Crystal record: Ga7NP3As3 (R3m)

This crystal was derived from In7NP3As3 (R3m; itself made from InP by substitution) by replacing In by Ga.

How was it computed?
r2SCAN: meta-GGA DFT (our DFT code), gave the structure
PBEsol: plane-wave DFT (our DFT code), relaxed for itself

Computing times, on virtual CPUs of a shared AMD EPYC server
Method | k-points | One run
r2SCAN (our DFT code) | 8×8×8 | 2.6 min on 2 CPUs
r2SCAN (VASP) | 8×8×8 | not given
PBEsol (our DFT code) | 8×8×8 | 3 min on 1 CPU
MS0 (VASP) | 8×8×8 | not given
LAK (VASP) | 8×8×8 | not given
HISS (our DFT code) | 4×4×4 | 2.2 min on 4 CPUs
HSE06 (VASP) | 4×4×4 | not given
One run is the wall time to compute the 14-atom cell from scratch, at fixed geometry with those k-points, plus any analysis of its bands, orbitals and charges, which differs between methods. Semilocal runs correct the energies, forces and stresses of HISS (our DFT code) and HSE06 (VASP) for a coarse k-mesh, and a single run's time leaves them out.

A machine-learned potential finds that this structure, once disturbed, distorts and gains at least 23 meV per atom. The formation energy's elemental references include orthorhombic P. The hardness isn't simulated, but is estimated as 0.151 times the shear modulus, by Teter's empirical rule. In tests on known covalent crystals, that was typically within 20% of the measured hardness, and at times 50% off. It leaves out the hardening of real samples by alloying, dopants and other defects.

Where are the atoms?
data_Ga7NP3As3
_symmetry_space_group_name_H-M 'R3m'
_symmetry_Int_Tables_number 160
_cell_length_a 3.842
_cell_length_b 3.842
_cell_length_c 65.714
_cell_angle_alpha 90
_cell_angle_beta 90
_cell_angle_gamma 120
loop_
_atom_site_label
_atom_site_fract_x
_atom_site_fract_y
_atom_site_fract_z
N1 0 0 0.9651
P1 0 0 0.2549
P2 0 0 0.1058
P3 0 0 0.6739
As1 0 0 0.5392
As2 0 0 0.8219
As3 0 0 0.3899
Ga1 0 0 0.9948
Ga2 0 0 0.2908
Ga3 0 0 0.5765
Ga4 0 0 0.859
Ga5 0 0 0.1416
Ga6 0 0 0.4271
Ga7 0 0 0.7095

What does the calculation predict?
Method | Formation energy (eV/atom) | Volume per atom (Å³) | Bulk modulus (GPa) | Vickers hardness estimate (GPa)
r2SCAN | −0.366 | 20.00 | n/a | n/a
PBEsol | −0.256 | 19.89 | 82 | 6.4

It has no band gap in r2SCAN. It has none in HSE06 either. The hybrid HISS in our DFT code disagrees on the band gap, giving 0.31 eV. The tight-binding model GFN1-xTB disagrees on the volume per atom, giving 21.75 Å³.

What is known of its stability?
At 0 K, PBEsol finds no imaginary vibration at the zone centre.